Computed properties of Ba2Sr3LaCa6 (I4mm)

This crystal was built from BaSr2Ca3 (P4/mmm) by replacing 25% of the Sr by La in an ordered pattern.

How was it computed?
The DFT code relaxed the cell in r2SCAN, with the DFT code's soft PAW datasets, plane waves to 500 eV, Gaussian smearing of 0.1 eV. A copy was also relaxed with the hybrid HSE12s and PBEsol.

Computing times, on virtual CPUs of a shared AMD EPYC server
Method | k-points | One run
r2SCAN | 5×5×5 | 2.5 min on 1 CPU
PBEsol | 5×5×5 | 92 s on 1 CPU
HSE12s | 5×5×5 | 81 s on 12 CPUs
One run is the wall time to compute the 12-atom cell from scratch, at fixed geometry with those k-points, plus any analysis of its bands, orbitals and charges, which differs between methods.

HSE12s tends to make a metal's bands too wide and its moments too large, so a GGA is often nearer to measurement. HSE12s is a refit of the screened hybrid HSE06, with more exact exchange of half the range. The density of states is a broadened average over interpolated bands, and can be 20% or more from the value at the Fermi level itself.

Where are the atoms?
The crystal is tetragonal (I4mm). Its primitive cell in POSCAR format:
Ba2Sr3LaCa6
1.0
-4.4994 4.4994 0
-4.4994 -4.4994 0
4.4994 0 14.5409
Ca La Sr Ba
6 1 3 2
Direct
0.2431 0.7431 0.4862
0.7431 0.2431 0.4862
0.0957 0.5957 0.1914
0.5957 0.0957 0.1914
0.4113 0.9113 0.8226
0.9113 0.4113 0.8226
0.1684 0.1684 0.3369
0.6688 0.6688 0.3375
0.325 0.325 0.65
0.827 0.827 0.6541
0.0062 0.0062 0.0124
0.5044 0.5044 0.0088

What does the calculation predict?
Property | Method and value
Formation energy (eV/atom) | r2SCAN gives 0.055, PBEsol gives 0.053
Volume per atom (Å³) | r2SCAN gives 49.06, HSE12s gives 50.59, PBEsol gives 45.31
Bulk modulus (GPa) | PBEsol gives 15
Density of states within 0.4 eV of E_F (states/eV per atom) | r2SCAN gives 1.44, HSE12s gives 1.34, PBEsol gives 1.48
Shear modulus (GPa) | PBEsol gives 8
Debye temperature from elasticity (K) | PBEsol gives 154

It has no band gap in r2SCAN. It has none in HSE12s either.

What is known of its stability?
At 0 K, r2SCAN finds no imaginary vibration at the zone centre. In r2SCAN it is unstable against its elements.